Tetragonal Hg2ZnN2 from first principles

Hg2ZnN2 was derived from Cd2ZnN2 (I4/mmm; itself made from Ca2ZnN2 by substitution) by replacing Cd by Hg.

Structure relaxed by PBEsol in the program VASP. Relaxed separately: the machine-learned potential PET-MAD-S 1.6.

Computing times, on virtual CPUs of a shared server
Method | k-points | One run
PBEsol (VASP) | 11×11×11 | 2 min on 1 CPU
r2SCAN (VASP) | 11×11×11 | 9.1 min on 2 CPUs
PET-MAD-S 1.6 | n/a | under 1 s on 1 CPU
One run is the wall time to compute the 5-atom cell from scratch, at fixed geometry with those k-points, plus any analysis of its bands, orbitals and charges, which differs between methods.

A machine-learned potential finds that this structure, once disturbed, distorts and gains at least 212 meV per atom. The density of states is a broadened average over interpolated bands, and can be 20% or more from the value at the Fermi level itself.

The crystal is tetragonal, I4/mmm (No. 139), with a = 3.434 Å, c = 12.981 Å. Its sites are N 4e (0, 0, 0.1428); Zn 2a (0, 0, 0); Hg 4e (0, 0, 0.3444).

Method | Formation energy (eV/atom) | Volume per atom (Å³) | Bulk modulus (GPa) | Density of states at E_F (states/eV per atom)
PBEsol | 0.847 | 15.31 | n/a | 0.25
PET-MAD-S 1.6 | 0.836 | 15.22 | 91 | n/a

It has no band gap in PBEsol, and the states at the Fermi level are mainly N p and Hg s.

At 0 K, PET-MAD-S 1.6 finds it unstable, with imaginary vibration in a supercell of 20 atoms (down to 430i cm⁻¹). In PBEsol it is unstable against its elements.